Y2Na2S2TeSe (Amm2)

This crystal was derived from YAgSSe (P21) by relaxing it anew from a structure of space group Cmm2, then replacing Ag by Na, then replacing 50% of the Se by Te in an ordered pattern.

The geometry is from r2SCAN (our DFT code, 500 eV cutoff) under symmetry constraints. Values from the hybrid HSE06 (VASP), PBEsol (our DFT code) and the machine-learned potential MACE-MPA-0 follow a separate relaxation.

Computing times, on virtual CPUs of a shared Intel Xeon server
Method | k-points | One run
r2SCAN (our DFT code) | 4×4×7 | 73 s on 1 CPU
PBEsol (our DFT code) | 4×4×7 | 49 s on 1 CPU
r2SCAN-L (VASP) | 4×4×7 | not given
r2SCAN+D3(BJ) (our DFT code) | 4×4×7 | 61 s on 1 CPU
DD-r2SCANH (VASP) | 2×2×4 | not given
HSE06 (VASP) | 3×3×4 | not given
MACE-MPA-0 | n/a | under 1 s on 1 CPU
One run is the wall time to compute the 8-atom cell from scratch, at fixed geometry with those k-points, plus any analysis of its bands, orbitals and charges, which differs between methods. One run of DD-r2SCANH (VASP) leaves out the run for its permittivity. Semilocal runs correct the energies, forces and stresses of HSE06 (VASP) for a coarse k-mesh, and a single run's time leaves them out.

Spin-orbit coupling is left out of the properties listed below, though the crystal holds Te. The formation energy's elemental references include the S8 molecule. The HSE06 k-mesh is coarse, which can put its gap about 0.05 eV off.

The crystal is orthorhombic, Amm2 (No. 38), with a = 4.097 Å, b = 9.184 Å, c = 10.703 Å. Its sites are S 4e (1/2, 0.303, 0.0003); Te 2a (0, 0, 0.7942); Se 2a (0, 0, 0.2035); Y 2b (1/2, 0, 0.0084), 2a (0, 0, 0.4926); Na 4e (1/2, 0.245, 0.2504).

At 0 K, r2SCAN finds no imaginary vibration at the zone centre. Its r2SCAN energy of mixing from YNaSSe and YNaSTe in the Cmmm structure is +3 meV/atom.

Band gap (eV): r2SCAN gives 1.59, HSE06 gives 2.01, PBEsol gives 1.07
Formation energy (eV/atom): r2SCAN gives −1.880, HSE06 gives −1.788, PBEsol gives −1.607, MACE-MPA-0 gives −1.599
Volume per atom (Å³): r2SCAN gives 25.17, HSE06 gives 25.05, PBEsol gives 24.46, MACE-MPA-0 gives 25.49
Mean static permittivity: r2SCAN gives 18.7
Bulk modulus (GPa): PBEsol gives 55, MACE-MPA-0 gives 49
Harmonic-mean electron mass (m_e): r2SCAN gives 0.422, HSE06 gives 0.403, PBEsol gives 0.364

In r2SCAN the gap is direct; the conduction edge is mainly Y d.